Crystal record: FeCo2In3Ga (C2/m)

This crystal was derived from FeCo2Al4 (I4/mmm) by replacing Al by In, then replacing 25% of the In by Ga in an ordered pattern.

Method
We optimised the atoms and lattice with plane-wave r2SCAN in our DFT code, keeping the symmetry. For comparison we relaxed it with the hybrid HISS (our DFT code) and the machine-learned potential SevenNet-l3i5.

Computing times, on virtual CPUs of a shared AMD EPYC server
Method | k-points | One run
r2SCAN (our DFT code) | 9×9×9 | 3 min on 2 CPUs
HISS (our DFT code) | 7×7×7 | 2 min on 12 CPUs
SevenNet-l3i5 | n/a | under 1 s on 1 CPU
PBEsol+DMFT (w2dynamics) | 8×8×8 | not given
One run is the wall time to compute the 7-atom cell from scratch, at fixed geometry with those k-points, plus any analysis of its bands, orbitals and charges, which differs between methods. DMFT's k-points and times are for primitive cells, which can have fewer atoms, and one run covers its bands and all the iterations of its loop.

r2SCAN tends to overstate a metal's moments. HISS tends to make a metal's bands too wide and its moments too large, so a GGA is often nearer to measurement. HISS is a doubly range-separated hybrid on PBE, with exact exchange only at middle range. Bulk FeCo2In3Ga was computed with parallel spins. At its relaxed geometry under PBEsol, the lower of two antiparallel starts ends about 35 meV per magnetic atom higher, and no other order was tried. That test may not hold for r2SCAN, which finds much larger moments.

Structure
The crystal is monoclinic (C2/m). Its primitive cell in extended XYZ format, in Å:
7
Lattice="-3.0693 2.9984 3.0904 2.9984 -3.0693 3.0904 3.117 3.117 -3.1604" pbc="T T T"
Ga 1.523 1.523 1.51
In -1.535 1.499 1.545
In 1.558 1.558 -1.58
In 1.499 -1.535 1.545
Fe 0 0 0
Co 0.024 3.058 -0.035
Co 3.058 0.024 -0.035

Properties
Formation energy (eV/atom): SevenNet-l3i5 gives 0.055
Spin moment per atom (μB): HISS gives 0.92
Volume per atom (Å³): SevenNet-l3i5 gives 16.58
Bulk modulus (GPa): SevenNet-l3i5 gives 97

PBEsol in the program GPAW has no result, as it didn't converge within the allowed steps. Dynamical mean-field theory (PBEsol+DMFT in w2dynamics; U = 7.3 eV and J = 0.88 eV on Co d; U = 6.6 eV and J = 0.82 eV on Fe d) describes the paramagnet at 600 K. Such results depend on U and J. The paramagnet is a Fermi liquid. It has a mass enhancement of 1.9 and unscreened d moments of up to 1.0 μB.

Stability
At 0 K, r2SCAN finds no imaginary vibration at the zone centre, though SevenNet-l3i5 finds it unstable, with imaginary vibration at the zone centre (down to 30i cm⁻¹). In r2SCAN it is unstable against its elements.